Relaxed structures: MgCu2SiS4

In MgCu2SiS4, one Si atom in 4 was replaced by Ga or Ge. All runs used one cell of 32 atoms, in which the atoms and the lattice relaxed.

MgCu2SiS4 (Pmn21), relaxed in r2SCAN+rVV10:
{"group": "Pmn2_1", "cell": {"a": 7.518, "b": 6.377, "c": 6.153}, "sites": [["Cu", "4b", 0.2478, 0.8229, 0.999], ["Mg", "2a", 0, 0.6565, 0.5098], ["S", "2a", 0, 0.3043, 0.66], ["S", "2a", 0, 0.642, 0.1108], ["S", "4b", 0.2288, 0.1613, 0.1306], ["Si", "2a", 0, 0.3218, 0.0075]]}

Ga substituting for Si in MgCu2SiS4 (Pmn21), 1 in 4, relaxed in r2SCAN:
32
Lattice="0 -6.4628 -6.2068 0 6.452 -6.1956 7.5296 -0.0054 -6.2012" pbc="T T T"
Cu 5.611 1.118 -15.492
S 5.487 -1.072 -14.682
Cu 1.896 -1.156 -12.384
Cu 5.667 -1.138 -12.382
Mg 3.742 2.199 -12.332
S 5.716 -5.483 -11.56
S 1.814 0.975 -11.554
S 5.801 1.056 -11.621
S 3.784 -2.002 -11.397
Mg 0 -2.233 -9.286
Cu 1.919 1.123 -9.291
Cu 5.625 1.139 -9.324
Si 3.766 -2.088 -9.248
Si 3.764 4.369 -9.243
S 3.757 -4.14 -8.607
S 3.773 2.317 -8.602
S 2.042 -1.067 -8.481
S 5.474 -1.044 -8.485
S 2.056 5.414 -8.48
S 0 1.962 -8.329
Ga 0 -4.387 -6.169
Cu 5.634 -1.15 -6.183
Cu 1.862 -1.132 -6.181
Si 0 2.076 -6.177
Mg 3.788 2.205 -6.131
S 0 4.138 -5.563
S 0 -2.222 -5.477
S 1.729 1.061 -5.42
S 3.745 -1.997 -5.196
Mg 0 -2.202 -3.053
Cu 1.905 1.144 -3.122
S 0 1.98 -2.232

Ga substituting for Si in MgCu2SiS4 (Pmn21), 1 in 4, relaxed in PBEsol:
32
Lattice="0 -6.4036 -6.1675 0 6.3932 -6.1567 7.4998 -0.0052 -6.1621" pbc="T T T"
Cu 5.588 1.104 -15.389
S 5.468 -1.043 -14.572
Cu 1.89 -1.151 -12.311
Cu 5.642 -1.123 -12.308
Mg 3.723 2.178 -12.256
S 5.697 -5.451 -11.471
S 1.803 0.948 -11.466
S 5.773 1.029 -11.532
S 3.771 -1.961 -11.342
Cu 5.603 1.127 -9.269
Mg 0 -2.205 -9.23
Si 3.752 -2.066 -9.189
Cu 1.912 1.109 -9.227
Si 3.748 4.333 -9.184
S 3.742 -4.128 -8.567
S 3.758 2.271 -8.562
S 2.032 -1.037 -8.41
S 5.456 -1.011 -8.416
S 2.044 5.387 -8.411
S 0 1.919 -8.292
Ga 0 -4.347 -6.129
Cu 1.857 -1.118 -6.146
Cu 5.61 -1.146 -6.149
Si 0 2.054 -6.138
Mg 3.776 2.183 -6.093
S 0 -2.181 -5.454
S 0 4.125 -5.543
S 1.727 1.034 -5.37
S 3.729 -1.956 -5.179
Cu 1.897 1.132 -3.107
Mg 0 -2.181 -3.029
S 0 1.945 -2.229

Ga substituting for Si in MgCu2SiS4 (Pmn21), 1 in 4, relaxed in r2SCAN+rVV10:
32
Lattice="0 -6.4348 -6.1895 0 6.4231 -6.1773 7.5015 -0.0058 -6.1834" pbc="T T T"
Cu 5.589 1.113 -15.447
S 5.47 -1.064 -14.637
Cu 1.889 -1.155 -12.353
Cu 5.645 -1.133 -12.351
Mg 3.726 2.188 -12.297
S 5.775 1.046 -11.585
S 5.694 -5.464 -11.524
S 1.807 0.965 -11.518
S 3.77 -1.992 -11.367
Mg 0 -2.22 -9.261
Cu 1.912 1.118 -9.264
Cu 5.602 1.133 -9.3
Si 3.752 -2.079 -9.222
Si 3.75 4.35 -9.216
S 3.743 -4.128 -8.581
S 3.759 2.301 -8.575
S 2.032 -1.058 -8.454
S 5.457 -1.035 -8.458
S 2.045 5.394 -8.452
S 0 1.95 -8.307
Ga 0 -4.369 -6.152
Cu 1.857 -1.128 -6.167
Cu 5.613 -1.149 -6.169
Si 0 2.066 -6.159
Mg 3.775 2.194 -6.114
S 0 -2.209 -5.46
S 0 4.124 -5.545
S 1.726 1.052 -5.401
S 3.731 -1.986 -5.183
Cu 1.9 1.139 -3.117
Mg 0 -2.191 -3.042
S 0 1.969 -2.227

Ge substituting for Si in MgCu2SiS4 (Pmn21), 1 in 4, relaxed in r2SCAN:
32
Lattice="0 -6.4318 -6.1873 0 6.4277 -6.1831 7.5626 -0.0021 -6.1852" pbc="T T T"
Cu 5.65 1.118 -15.453
S 5.507 -1.058 -14.652
Cu 1.894 -1.153 -12.371
Cu 5.685 -1.124 -12.368
Mg 3.788 2.21 -12.312
S 5.834 1.049 -11.576
S 5.772 -5.437 -11.538
S 1.791 0.993 -11.536
S 3.792 -1.974 -11.371
Cu 1.913 1.12 -9.267
Cu 5.649 1.13 -9.297
Mg 0 -2.195 -9.248
Si 3.782 -2.078 -9.228
Si 3.781 4.352 -9.226
S 3.779 -4.125 -8.591
S 3.784 2.305 -8.589
S 2.055 -1.056 -8.466
S 5.498 -1.042 -8.469
S 2.065 5.388 -8.467
S 0 1.956 -8.292
Cu 5.669 -1.151 -6.185
Cu 1.877 -1.122 -6.183
Ge 0 -4.353 -6.143
Si 0 2.069 -6.148
Mg 3.774 2.212 -6.126
S 0 -2.22 -5.468
S 0 4.121 -5.527
S 1.729 1.051 -5.391
S 3.771 -1.972 -5.186
Cu 1.913 1.133 -3.112
Mg 0 -2.199 -3.005
S 0 1.963 -2.191

Ge substituting for Si in MgCu2SiS4 (Pmn21), 1 in 4, relaxed in PBEsol:
32
Lattice="0 -6.3747 -6.1486 0 6.3701 -6.1438 7.5375 -0.0023 -6.1462" pbc="T T T"
Cu 5.631 1.112 -15.352
S 5.492 -1.031 -14.545
Cu 1.887 -1.153 -12.293
Cu 5.665 -1.12 -12.289
Mg 3.774 2.189 -12.234
S 5.749 -5.41 -11.452
S 5.81 1.021 -11.49
S 1.789 0.962 -11.45
S 3.78 -1.931 -11.316
Mg 0 -2.171 -9.192
Si 3.77 -2.055 -9.169
Cu 1.907 1.114 -9.206
Cu 5.629 1.127 -9.237
Si 3.768 4.317 -9.167
S 3.768 -4.112 -8.552
S 3.77 2.26 -8.549
S 2.045 -1.029 -8.398
S 5.483 -1.013 -8.403
S 2.055 5.36 -8.401
S 0 1.91 -8.257
Ge 0 -4.317 -6.103
Cu 5.651 -1.151 -6.147
Cu 1.873 -1.118 -6.143
Si 0 2.044 -6.108
Mg 3.763 2.192 -6.088
S 0 4.107 -5.509
S 0 -2.174 -5.443
S 1.728 1.023 -5.343
S 3.758 -1.929 -5.17
Cu 1.909 1.13 -3.091
Mg 0 -2.179 -2.982
S 0 1.925 -2.196

Ge substituting for Si in MgCu2SiS4 (Pmn21), 1 in 4, relaxed in r2SCAN+rVV10:
32
Lattice="0 -6.4024 -6.1693 0 6.3983 -6.165 7.5372 -0.0021 -6.1671" pbc="T T T"
Cu 5.63 1.115 -15.409
S 5.491 -1.049 -14.606
Cu 1.885 -1.151 -12.337
Cu 5.666 -1.121 -12.335
Mg 3.775 2.197 -12.275
S 5.751 -5.416 -11.503
S 1.787 0.985 -11.5
S 5.811 1.04 -11.54
S 3.779 -1.962 -11.341
Cu 5.628 1.127 -9.271
Mg 0 -2.181 -9.221
Si 3.769 -2.068 -9.201
Cu 1.907 1.117 -9.242
Si 3.768 4.332 -9.199
S 3.767 -4.111 -8.564
S 3.77 2.289 -8.562
S 2.046 -1.047 -8.439
S 5.482 -1.032 -8.442
S 2.055 5.368 -8.44
S 0 1.944 -8.271
Cu 1.872 -1.119 -6.167
Cu 5.652 -1.149 -6.17
Ge 0 -4.333 -6.125
Si 0 2.058 -6.13
Mg 3.762 2.2 -6.108
S 0 4.107 -5.509
S 0 -2.206 -5.45
S 1.726 1.042 -5.372
S 3.758 -1.96 -5.174
Cu 1.909 1.129 -3.104
Mg 0 -2.186 -2.995
S 0 1.953 -2.187
